Relaxed structures: Nb8AsP7

One point defect at a time was put into Nb8AsP7: Nb vacancy (site 1 of 5); O interstitial. The perfect cell has 32 atoms. Its lattice was held, and the atoms relaxed.

Nb8AsP7 (P1), relaxed in r2SCAN:
32
Lattice="-2.372 5.7505 -0.0028 7.1159 5.7505 0.0084 4.7328 0 -9.4801" pbc="T T T"
Nb 5.917 2.869 -8.292
P 3.542 3.823 -8.31
P 8.286 3.823 -8.304
Nb 8.289 8.619 -8.289
Nb 2.358 5.737 -7.149
Nb 7.102 5.737 -7.143
P 4.729 6.697 -7.108
P 9.473 6.697 -7.102
Nb 3.524 2.903 -5.946
P 5.909 3.83 -5.928
Nb 5.896 8.653 -5.943
P 8.281 9.581 -5.925
Nb 4.739 5.725 -4.737
As 2.367 6.712 -4.74
As 7.11 6.712 -4.734
Nb 7.111 11.475 -4.734
Nb 1.209 2.903 -3.534
P 3.566 3.83 -3.548
Nb 3.581 8.653 -3.531
P 5.938 9.581 -3.545
P 0.003 6.697 -2.372
P 4.747 6.697 -2.366
Nb 2.377 5.737 -2.33
Nb 7.121 5.737 -2.325
Nb 3.561 2.869 -1.183
P 1.189 3.823 -1.171
Nb 5.933 8.619 -1.18
P 3.561 9.574 -1.169
P 0 0.954 0
Nb 0.001 5.75 0
Nb 4.745 5.75 0.006
P 2.372 6.705 0.003

A neutral Nb vacancy (site 1 of 5) in Nb8AsP7 (P1), 32-atom cell, relaxed in r2SCAN:
31
Lattice="-2.372 5.7505 -0.0028 7.1159 5.7505 0.0084 4.7328 0 -9.4801" pbc="T T T"
P 4.729 0.964 -9.474
Nb 5.915 2.881 -8.298
P 3.533 3.841 -8.319
P 8.284 3.843 -8.299
Nb 8.279 8.621 -8.29
Nb 2.356 5.749 -7.113
Nb 7.089 5.737 -7.147
P 4.73 6.703 -7.085
P 9.479 6.703 -7.108
Nb 3.509 2.91 -5.966
P 5.92 3.816 -5.95
Nb 5.893 8.666 -5.942
P 8.276 9.597 -5.924
Nb 4.688 5.664 -4.764
Nb 0.012 5.735 -4.74
As 7.07 6.681 -4.721
As 2.392 6.844 -4.708
P 5.955 9.571 -3.565
Nb 1.203 2.905 -3.537
P 3.543 3.794 -3.544
Nb 2.399 5.719 -2.352
P 0.036 6.699 -2.369
P 4.809 6.683 -2.357
Nb 7.149 5.685 -2.278
Nb 3.549 2.886 -1.181
P 1.183 3.838 -1.177
Nb 5.932 8.608 -1.193
P 3.544 9.533 -1.16
Nb 4.759 5.737 -0.005
Nb -0.006 5.752 -0.014
P 2.357 6.696 -0.012

A neutral Nb vacancy (site 1 of 5) in Nb8AsP7 (P1), 32-atom cell, relaxed in PBEsol:
31
Lattice="-2.3594 5.6613 -0.0042 7.0781 5.6613 0.0125 4.7021 0 -9.4272" pbc="T T T"
P 4.699 0.942 -9.417
P 3.507 3.783 -8.273
P 8.237 3.78 -8.255
Nb 5.877 2.841 -8.242
Nb 8.23 8.489 -8.249
Nb 7.043 5.647 -7.101
Nb 2.337 5.668 -7.072
P 9.42 6.589 -7.071
P 4.701 6.593 -7.046
Nb 3.476 2.867 -5.938
P 5.877 3.737 -5.887
Nb 5.86 8.531 -5.911
P 8.225 9.445 -5.885
Nb 4.664 5.59 -4.728
Nb 0.008 5.65 -4.716
As 7.035 6.575 -4.692
As 2.386 6.769 -4.666
Nb 1.197 2.862 -3.516
P 3.548 3.716 -3.526
P 5.9 9.407 -3.541
P 0.034 6.584 -2.358
P 4.77 6.616 -2.356
Nb 2.393 5.634 -2.336
Nb 7.104 5.606 -2.27
Nb 3.529 2.834 -1.168
P 1.182 3.775 -1.171
Nb 5.911 8.484 -1.175
P 3.527 9.368 -1.182
Nb -0.004 5.666 -0.008
Nb 4.731 5.652 -0.013
P 2.345 6.585 -0.006

A neutral O interstitial in Nb8AsP7 (P1), 32-atom cell, relaxed in r2SCAN:
33
Lattice="-2.372 5.7505 -0.0028 7.1159 5.7505 0.0084 4.7328 0 -9.4801" pbc="T T T"
Nb 9.459 5.745 -9.459
Nb 5.902 2.856 -8.307
P 3.518 3.815 -8.34
P 8.258 3.82 -8.329
Nb 8.263 8.621 -8.298
Nb 2.364 5.74 -7.157
Nb 7.089 5.761 -7.176
P 4.731 6.661 -7.237
P 9.474 6.705 -7.126
Nb 3.518 2.891 -5.975
P 5.856 3.904 -6.018
Nb 5.876 8.726 -5.949
P 8.278 9.584 -5.947
As 7.164 6.683 -4.78
Nb 7.104 11.472 -4.761
Nb 4.706 5.622 -4.743
As 2.282 6.687 -4.734
O 4.737 7.59 -4.739
Nb 1.168 2.898 -3.554
P 3.527 3.804 -3.562
Nb 3.575 8.719 -3.549
P 5.963 9.683 -3.489
P 2.354 0.96 -2.386
Nb 2.354 5.734 -2.352
Nb 7.073 5.771 -2.34
P 4.693 6.659 -2.264
Nb 3.552 2.867 -1.204
P 1.179 3.805 -1.187
Nb 5.907 8.613 -1.206
P 3.553 9.583 -1.168
Nb -0.02 5.739 -0.051
P -0.02 0.954 -0.011
P 2.354 6.709 -0.023

A neutral O interstitial in Nb8AsP7 (P1), 32-atom cell, relaxed in PBEsol:
33
Lattice="-2.3594 5.6613 -0.0042 7.0781 5.6613 0.0125 4.7021 0 -9.4272" pbc="T T T"
Nb 9.402 5.662 -9.406
Nb 5.869 2.813 -8.259
P 3.497 3.752 -8.293
P 8.21 3.757 -8.286
Nb 8.216 8.491 -8.249
P 4.707 6.554 -7.181
Nb 2.348 5.656 -7.116
Nb 7.048 5.675 -7.133
P 9.42 6.597 -7.083
P 5.822 3.833 -5.986
Nb 3.497 2.846 -5.941
Nb 5.847 8.603 -5.92
P 8.236 9.433 -5.909
As 7.113 6.576 -4.753
Nb 4.678 5.527 -4.713
As 2.278 6.581 -4.705
O 4.714 7.481 -4.708
Nb 7.065 11.302 -4.733
Nb 1.156 2.855 -3.536
P 3.501 3.732 -3.54
Nb 3.55 8.592 -3.522
P 5.929 9.534 -3.468
P 2.337 0.939 -2.374
Nb 2.338 5.646 -2.338
Nb 7.032 5.69 -2.324
P 4.661 6.555 -2.262
Nb 3.531 2.824 -1.197
P 1.169 3.739 -1.18
Nb 5.873 8.483 -1.197
P 3.532 9.433 -1.157
P -0.021 0.937 -0.01
Nb -0.02 5.654 -0.048
P 2.342 6.603 -0.022
